Relaxed structures: Pd13Ni2

Films of Pd13Ni2 were cut with (010) or (100) faces. Each has the bulk's composition, and bare surfaces. Indices refer to the conventional cell of the ordered crystal (P-1). On the cubic axes of the simpler crystal in which Ni and Pd aren't told apart, (010) is of the type {753} and (100) is of the type {532}. The in-plane lattice was held at the bulk's, and all atoms relaxed.

The (010) surface of Pd13Ni2 (P-1), 12.6 Å film, spin-polarized, relaxed in r2SCAN:
30
Lattice="4.7378 0.006 0 -0.7453 7.2257 0 0 0 25.232" pbc="T T F"
Pd 3.344 4.038 6.647
Pd 0.88 2.725 6.969
Pd 3.215 1.395 7.314
Pd 0.854 0.035 7.769
Pd 2.515 6.045 8.193
Ni 0.057 4.775 8.605
Pd 2.396 3.474 9.033
Pd 0.028 2.12 9.45
Pd 2.402 0.789 9.863
Ni 3.989 6.738 10.27
Pd 1.535 5.467 10.667
Pd 3.956 4.191 11.101
Pd 1.599 2.839 11.547
Pd 3.953 1.518 11.962
Pd 1.543 0.206 12.396
Pd 3.198 6.159 12.836
Pd 0.789 4.848 13.27
Pd 3.143 3.527 13.685
Pd 0.786 2.174 14.131
Pd 3.207 0.899 14.565
Ni 0.008 6.854 14.962
Pd 2.34 5.576 15.369
Pd -0.024 4.239 15.782
Pd 2.345 2.892 16.199
Ni -0.053 1.585 16.627
Pd 2.227 0.32 17.039
Pd 3.887 6.331 17.463
Pd 1.526 4.971 17.918
Pd 3.862 3.641 18.263
Pd 1.398 2.328 18.585

The (010) surface of Pd13Ni2 (P-1), 12.6 Å film, spin-polarized, relaxed in PBEsol:
30
Lattice="4.6987 0.0001 0 -0.7482 7.1458 0 0 0 25.232" pbc="T T F"
Pd 3.243 3.967 6.687
Pd 0.818 2.713 7.024
Pd 3.13 1.373 7.352
Pd 0.762 0.022 7.821
Pd 2.379 5.955 8.185
Ni 0.025 4.724 8.668
Pd 2.351 3.424 9.08
Pd -0.009 2.092 9.473
Pd 2.33 0.781 9.886
Ni 3.919 6.646 10.282
Pd 1.536 5.411 10.699
Pd 3.923 4.142 11.109
Pd 1.561 2.808 11.57
Pd 3.908 1.488 11.952
Pd 1.528 0.204 12.42
Pd 3.166 6.084 12.812
Pd 0.786 4.8 13.28
Pd 3.134 3.48 13.662
Pd 0.772 2.147 14.124
Pd 3.159 0.878 14.533
Ni 0.028 6.789 14.95
Pd 2.365 5.507 15.346
Pd 0.005 4.196 15.759
Pd 2.343 2.865 16.152
Ni -0.029 1.564 16.564
Pd 2.315 0.334 17.047
Pd 3.933 6.266 17.411
Pd 1.564 4.916 17.88
Pd 3.876 3.575 18.208
Pd 1.452 2.321 18.545

The (100) surface of Pd13Ni2 (P-1), 9.3 Å film, spin-polarized, relaxed in r2SCAN:
30
Lattice="7.2641 0.0011 0 -2.1069 6.3658 0 0 0 22.0422" pbc="T T F"
Pd 4.072 5.936 6.687
Pd 1.503 5.338 6.962
Pd -1.083 4.344 7.141
Pd 3.55 3.415 7.437
Pd 0.986 2.709 7.695
Pd 5.613 1.788 7.989
Ni 3.078 1.027 8.438
Pd 0.602 0.236 8.598
Ni 3.068 5.671 8.984
Pd 0.505 4.913 9.346
Pd 5.129 4.032 9.596
Pd 2.544 3.161 9.92
Pd -0.054 2.335 10.222
Pd 4.604 1.463 10.517
Pd 2.051 0.666 10.925
Pd 4.59 6.188 11.117
Pd 2.037 5.391 11.525
Pd -0.568 4.518 11.821
Pd 4.097 3.693 12.122
Pd 1.513 2.822 12.446
Pd 6.136 1.941 12.696
Ni 3.574 1.183 13.058
Pd 0.882 0.251 13.444
Ni 3.563 5.827 13.604
Pd 1.029 5.066 14.053
Pd 5.656 4.145 14.347
Pd 3.091 3.439 14.605
Pd 0.46 2.509 14.902
Pd 5.138 1.516 15.081
Pd 2.569 0.918 15.355

The (100) surface of Pd13Ni2 (P-1), 9.3 Å film, spin-polarized, relaxed in PBEsol:
30
Lattice="7.1849 0 0 -2.0849 6.3056 0 0 0 22.0422" pbc="T T F"
Pd 4.034 5.844 6.705
Pd 1.502 5.226 7.005
Pd -1.054 4.263 7.176
Pd 3.519 3.376 7.466
Pd 0.983 2.636 7.718
Pd 5.542 1.732 8.014
Ni 3.063 0.991 8.461
Pd 0.583 0.199 8.626
Ni 3.033 5.64 9.047
Pd 0.494 4.855 9.367
Pd 5.064 3.991 9.606
Pd 2.512 3.152 9.92
Pd -0.06 2.317 10.213
Pd 4.541 1.455 10.527
Pd 2.017 0.668 10.907
Pd 4.551 6.12 11.135
Pd 2.027 5.333 11.515
Pd -0.556 4.471 11.829
Pd 4.056 3.636 12.122
Pd 1.504 2.797 12.436
Pd 6.074 1.933 12.676
Ni 3.535 1.148 12.996
Pd 0.885 0.283 13.416
Ni 3.505 5.797 13.582
Pd 1.026 5.056 14.028
Pd 5.585 4.152 14.324
Pd 3.049 3.412 14.576
Pd 0.437 2.525 14.866
Pd 5.066 1.562 15.037
Pd 2.534 0.944 15.337
